Relaxed structures: TiSe3

In TiSe3, one Se atom in 24 (site 3 of 3) was replaced by P or Te. All runs used one cell of 32 atoms, in which the atoms and the lattice relaxed.

TiSe3 (P21/m), relaxed in rVV10:
{"group": "P2_1/m", "cell": {"a": 5.396, "b": 3.583, "c": 9.334, "beta": 96.69}, "sites": [["Se", "2e", 0.0403, 0.75, 0.8225], ["Se", "2e", 0.2614, 0.25, 0.5497], ["Se", "2e", 0.4012, 0.25, 0.1696], ["Ti", "2e", 0.2186, 0.75, 0.3408]]}

TiSe3 (P21/m), relaxed in HSE06+D3(BJ):
{"group": "P2_1/m", "cell": {"a": 5.178, "b": 3.494, "c": 8.982, "beta": 98.08}, "sites": [["Se", "2e", 0.0578, 0.75, 0.8239], ["Se", "2e", 0.2639, 0.25, 0.551], ["Se", "2e", 0.3829, 0.25, 0.163], ["Ti", "2e", 0.2122, 0.75, 0.3409]]}

P substituting for Se (site 3 of 3) in TiSe3 (P21/m), 1 in 24, relaxed in r2SCAN+D3(BJ):
32
Lattice="-5.2931 7.0371 0.0465 -5.2931 -7.0371 0.0465 4.1489 0 9.1384" pbc="T T T"
Se -3.421 -2.647 1.6
Se -8.714 0.888 1.647
Se -3.447 0.875 1.589
Se -0.452 0.873 1.646
Se -3.447 4.403 1.589
Se -5.746 -2.632 1.693
Se -5.771 0.897 1.724
Se -5.771 4.381 1.724
Ti 0.744 -0.88 3.134
Ti -4.505 -4.398 3.181
Ti -4.549 -0.88 3.18
Ti -4.587 2.639 3.197
Se -1.907 -0.884 4.143
Se -1.911 2.639 4.147
P -1.923 -4.398 4.174
Se -7.2 -0.876 4.19
Se 0.793 0.89 5.028
Se -4.5 -2.649 5.074
Se -4.551 0.885 5.081
Se -4.551 4.393 5.081
Ti -1.885 -6.114 6.025
Ti -1.885 -2.683 6.025
Ti -1.89 0.878 6.042
Ti -1.89 4.4 6.042
Se -0.686 -0.878 7.528
Se -0.684 2.639 7.527
Se -0.683 -4.398 7.553
Se -5.98 -0.881 7.575
Se -3.001 -0.88 7.631
Se 2.292 -0.879 7.584
Se -2.999 2.639 7.639
Se -3 -4.398 7.661

P substituting for Se (site 3 of 3) in TiSe3 (P21/m), 1 in 24, relaxed in rVV10:
32
Lattice="-5.3857 7.127 0.0166 -5.3857 -7.127 0.0166 4.2741 0 9.2651" pbc="T T T"
Se -3.428 -2.683 1.581
Se -8.814 0.901 1.598
Se -3.45 0.884 1.568
Se -3.45 4.461 1.568
Se -5.821 -2.664 1.671
Se -5.843 0.912 1.708
Se -0.436 0.883 1.654
Se -5.843 4.433 1.708
Ti -4.554 -4.454 3.17
Ti -4.594 -0.891 3.169
Ti -4.626 2.673 3.187
Ti -4.594 6.236 3.169
P -1.938 -4.454 4.206
Se -7.299 -0.886 4.193
Se -1.913 -0.896 4.176
Se -1.916 2.673 4.179
Se -4.552 -2.683 5.108
Se -4.604 0.897 5.115
Se 0.834 0.901 5.092
Se -4.604 4.449 5.115
Ti -1.9 -6.19 6.1
Ti -1.9 -2.718 6.1
Ti -1.905 0.89 6.122
Ti -1.905 4.455 6.122
Se -0.67 -4.454 7.64
Se -6.058 -0.889 7.629
Se -0.672 -0.892 7.612
Se -0.67 2.673 7.617
Se -3.057 -4.454 7.745
Se -3.052 -0.895 7.72
Se 2.334 -0.887 7.704
Se -3.056 2.673 7.727

P substituting for Se (site 3 of 3) in TiSe3 (P21/m), 1 in 24, relaxed in HSE06+D3(BJ):
32
Lattice="-5.1589 6.9124 0.0541 -5.1589 -6.9124 0.0541 4.0281 0 8.8706" pbc="T T T"
Se -3.344 -2.597 1.482
Se -8.503 0.869 1.536
Se -3.365 0.861 1.478
Se -3.365 4.323 1.478
Se -5.653 -2.588 1.622
Se -0.494 0.86 1.568
Se -5.674 0.879 1.65
Se -5.674 4.305 1.65
Ti 0.713 -0.864 3.011
Ti -4.397 -4.32 3.067
Ti -4.446 -0.864 3.065
Ti -4.49 2.592 3.084
P -1.879 -4.32 4.032
Se -1.869 -0.876 4.011
Se -1.871 2.592 4.014
Se -7.028 -0.852 4.065
Se 0.763 0.873 4.901
Se -4.395 -2.601 4.955
Se -4.437 0.868 4.962
Se -4.437 4.317 4.962
Ti -1.841 -6.01 5.892
Ti -1.841 -2.63 5.892
Ti -1.844 0.863 5.904
Ti -1.844 4.322 5.904
Se -0.629 2.592 7.346
Se -0.628 -4.32 7.369
Se -5.793 -0.864 7.404
Se -0.634 -0.864 7.35
Se 2.222 -0.864 7.438
Se -2.932 -4.32 7.522
Se -2.937 -0.864 7.492
Se -2.93 2.592 7.502

Te substituting for Se (site 3 of 3) in TiSe3 (P21/m), 1 in 24, relaxed in r2SCAN+D3(BJ):
32
Lattice="-5.3372 7.1112 0.0434 -5.3372 -7.1112 0.0434 4.1896 0 9.1576" pbc="T T T"
Se -3.49 -2.675 1.606
Se -8.827 0.897 1.65
Se -3.426 0.855 1.595
Se -0.472 0.851 1.636
Se -3.426 4.479 1.595
Se -5.809 -2.629 1.679
Se -5.746 0.898 1.683
Se -5.746 4.436 1.683
Ti -4.66 -4.444 3.156
Ti -4.583 -0.888 3.205
Ti 0.754 -0.89 3.161
Ti -4.515 2.667 3.155
Te -1.919 -4.444 4.073
Se -1.917 2.667 4.148
Se -7.256 -0.887 4.214
Se -1.919 -0.891 4.171
Se 0.766 0.89 5.04
Se -4.571 -2.668 5.083
Se -4.564 0.891 5.084
Se -4.564 4.443 5.084
Ti -1.902 0.891 6.038
Ti -1.902 4.442 6.038
Ti -1.903 -2.622 6.121
Ti -7.241 0.844 6.164
Se -0.706 2.667 7.53
Se -0.705 -4.444 7.567
Se -6.038 -0.926 7.613
Se -0.701 -0.852 7.57
Se 2.306 -0.927 7.615
Se -3.02 2.667 7.624
Se -3.023 -4.444 7.67
Se -3.031 -0.851 7.658

Te substituting for Se (site 3 of 3) in TiSe3 (P21/m), 1 in 24, relaxed in rVV10:
32
Lattice="-5.3992 7.1607 -0.0107 -5.3992 -7.1607 -0.0107 4.3323 0 9.3203" pbc="T T T"
Se -3.425 -2.689 1.567
Se -5.819 -2.649 1.62
Se -8.825 0.899 1.556
Se -5.764 0.898 1.621
Se -3.369 0.862 1.557
Se -0.42 0.859 1.63
Se -5.764 4.472 1.621
Se -3.369 4.508 1.557
Ti -4.651 -4.475 3.113
Ti -4.508 2.685 3.111
Ti -4.576 -0.894 3.167
Ti -4.576 6.264 3.167
Te -1.889 -4.475 4.109
Se -7.285 -0.886 4.194
Se -1.886 -0.905 4.205
Se -1.887 2.685 4.182
Se -4.58 -2.69 5.102
Se -4.572 0.901 5.101
Se 0.819 0.9 5.113
Se -4.572 4.469 5.101
Ti -1.889 -6.322 6.241
Ti -1.889 -2.629 6.241
Ti -1.886 0.888 6.152
Ti -1.886 4.483 6.152
Se -0.663 2.685 7.643
Se -0.661 -4.475 7.681
Se -6.028 -0.928 7.677
Se -3.133 -0.861 7.715
Se -0.629 -0.863 7.687
Se 2.266 -0.929 7.726
Se -3.066 2.685 7.715
Se -3.072 -4.475 7.76

Te substituting for Se (site 3 of 3) in TiSe3 (P21/m), 1 in 24, relaxed in HSE06+D3(BJ):
32
Lattice="-5.2096 7.0164 0.0642 -5.2096 -7.0164 0.0642 4.0515 0 8.8741" pbc="T T T"
Se -3.43 -2.641 1.507
Se -3.376 0.844 1.49
Se -3.376 4.418 1.49
Se -5.73 -2.592 1.627
Se -0.521 0.838 1.563
Se -8.64 0.887 1.571
Se -5.676 0.886 1.632
Se -5.676 4.376 1.632
Ti 0.712 -0.879 3.044
Ti -4.573 -4.385 3.061
Ti -4.497 -0.875 3.108
Ti -4.434 2.631 3.059
Te -1.897 -4.385 3.961
Se -1.896 -0.874 4.046
Se -1.895 2.631 4.026
Se -7.105 -0.88 4.11
Se 0.733 0.878 4.901
Se -4.476 -2.633 4.966
Se -4.473 0.879 4.966
Se -4.473 4.383 4.966
Ti -1.871 0.881 5.891
Ti -1.871 4.381 5.891
Ti -1.872 -2.589 5.97
Ti -7.082 0.835 6.034
Se -0.664 2.631 7.342
Se -0.663 -4.385 7.375
Se -5.868 -0.915 7.44
Se -0.658 -0.84 7.376
Se -2.964 -4.385 7.53
Se 2.25 -0.916 7.459
Se -2.959 -0.839 7.523
Se -2.961 2.631 7.485
